Relaxed structures: In8P3As5

In In8P3As5, one In atom in 24 (site 3 of 8) was replaced by Al or Hg. All runs used one cell of 48 atoms, in which the atoms and the lattice relaxed.

Al substituting for In (site 3 of 8) in In8P3As5 (P3m1), 1 in 24, relaxed in r2SCAN:
{"group": "P31m", "cell": {"a": 7.348, "c": 27.886}, "sites": [["Al", "1a", 0, 0, 0.3752], ["As", "1a", 0, 0, 0.2152], ["As", "1a", 0, 0, 0.4643], ["As", "1a", 0, 0, 0.9673], ["As", "2b", "1/3", "2/3", 0.2176], ["As", "2b", "1/3", "2/3", 0.4698], ["As", "2b", "1/3", "2/3", 0.9671], ["As", "3c", 0, 0.6685, 0.596], ["As", "3c", 0, 0.6838, 0.345], ["In", "1a", 0, 0, 0.1208], ["In", "1a", 0, 0, 0.6302], ["In", "1a", 0, 0, 0.8723], ["In", "2b", "1/3", "2/3", 0.1224], ["In", "2b", "1/3", "2/3", 0.3753], ["In", "2b", "1/3", "2/3", 0.6288], ["In", "2b", "1/3", "2/3", 0.8723], ["In", "3c", 0, 0.666, 0.7508], ["In", "3c", 0, 0.6661, 0.0005], ["In", "3c", 0, 0.6699, 0.2501], ["In", "3c", 0, 0.6707, 0.5012], ["P", "1a", 0, 0, 0.7219], ["P", "2b", "1/3", "2/3", 0.721], ["P", "3c", 0, 0.6656, 0.0925], ["P", "3c", 0, 0.6666, 0.8429]]}

Al substituting for In (site 3 of 8) in In8P3As5 (P3m1), 1 in 24, relaxed in PBEsol:
{"group": "P31m", "cell": {"a": 7.318, "c": 27.775}, "sites": [["Al", "1a", 0, 0, 0.3752], ["As", "1a", 0, 0, 0.215], ["As", "1a", 0, 0, 0.4645], ["As", "1a", 0, 0, 0.9672], ["As", "2b", "1/3", "2/3", 0.2173], ["As", "2b", "1/3", "2/3", 0.4698], ["As", "2b", "1/3", "2/3", 0.967], ["As", "3c", 0, 0.6685, 0.5962], ["As", "3c", 0, 0.6831, 0.3449], ["In", "1a", 0, 0, 0.1204], ["In", "1a", 0, 0, 0.6306], ["In", "1a", 0, 0, 0.8722], ["In", "2b", "1/3", "2/3", 0.1221], ["In", "2b", "1/3", "2/3", 0.3752], ["In", "2b", "1/3", "2/3", 0.6292], ["In", "2b", "1/3", "2/3", 0.8721], ["In", "3c", 0, 0.666, 0.7509], ["In", "3c", 0, 0.6661, 0.0005], ["In", "3c", 0, 0.6698, 0.2499], ["In", "3c", 0, 0.6707, 0.5014], ["P", "1a", 0, 0, 0.7222], ["P", "2b", "1/3", "2/3", 0.7212], ["P", "3c", 0, 0.6656, 0.0924], ["P", "3c", 0, 0.6666, 0.843]]}

Hg substituting for In (site 3 of 8) in In8P3As5 (P3m1), 1 in 24, spin-polarized, relaxed in r2SCAN:
{"group": "P31m", "cell": {"a": 7.358, "c": 28.047}, "sites": [["As", "1a", 0, 0, 0.2155], ["As", "1a", 0, 0, 0.4702], ["As", "1a", 0, 0, 0.9667], ["As", "2b", "1/3", "2/3", 0.2145], ["As", "2b", "1/3", "2/3", 0.4696], ["As", "2b", "1/3", "2/3", 0.9668], ["As", "3c", 0, 0.6657, 0.5976], ["As", "3c", 0, 0.6676, 0.3423], ["Hg", "1a", 0, 0, 0.3765], ["In", "1a", 0, 0, 0.1211], ["In", "1a", 0, 0, 0.6305], ["In", "1a", 0, 0, 0.8725], ["In", "2b", "1/3", "2/3", 0.1203], ["In", "2b", "1/3", "2/3", 0.3747], ["In", "2b", "1/3", "2/3", 0.6312], ["In", "2b", "1/3", "2/3", 0.8725], ["In", "3c", 0, 0.6651, 0.2486], ["In", "3c", 0, 0.6669, 0.9999], ["In", "3c", 0, 0.667, 0.7517], ["In", "3c", 0, 0.6682, 0.503], ["P", "1a", 0, 0, 0.7222], ["P", "2b", "1/3", "2/3", 0.7226], ["P", "3c", 0, 0.6667, 0.8434], ["P", "3c", 0, 0.6671, 0.0913]]}

Hg substituting for In (site 3 of 8) in In8P3As5 (P3m1), 1 in 24, spin-polarized, relaxed in PBEsol:
{"group": "P31m", "cell": {"a": 7.323, "c": 27.935}, "sites": [["As", "1a", 0, 0, 0.2154], ["As", "1a", 0, 0, 0.4693], ["As", "1a", 0, 0, 0.9667], ["As", "2b", "1/3", "2/3", 0.2143], ["As", "2b", "1/3", "2/3", 0.4695], ["As", "2b", "1/3", "2/3", 0.9668], ["As", "3c", 0, 0.6658, 0.5976], ["As", "3c", 0, 0.6685, 0.3424], ["Hg", "1a", 0, 0, 0.3756], ["In", "1a", 0, 0, 0.1211], ["In", "1a", 0, 0, 0.6309], ["In", "1a", 0, 0, 0.8724], ["In", "2b", "1/3", "2/3", 0.1202], ["In", "2b", "1/3", "2/3", 0.3744], ["In", "2b", "1/3", "2/3", 0.6316], ["In", "2b", "1/3", "2/3", 0.8724], ["In", "3c", 0, 0.6649, 0.2487], ["In", "3c", 0, 0.6669, 0], ["In", "3c", 0, 0.667, 0.7519], ["In", "3c", 0, 0.6688, 0.503], ["P", "1a", 0, 0, 0.7224], ["P", "2b", "1/3", "2/3", 0.7229], ["P", "3c", 0, 0.6667, 0.8434], ["P", "3c", 0, 0.6672, 0.0913]]}
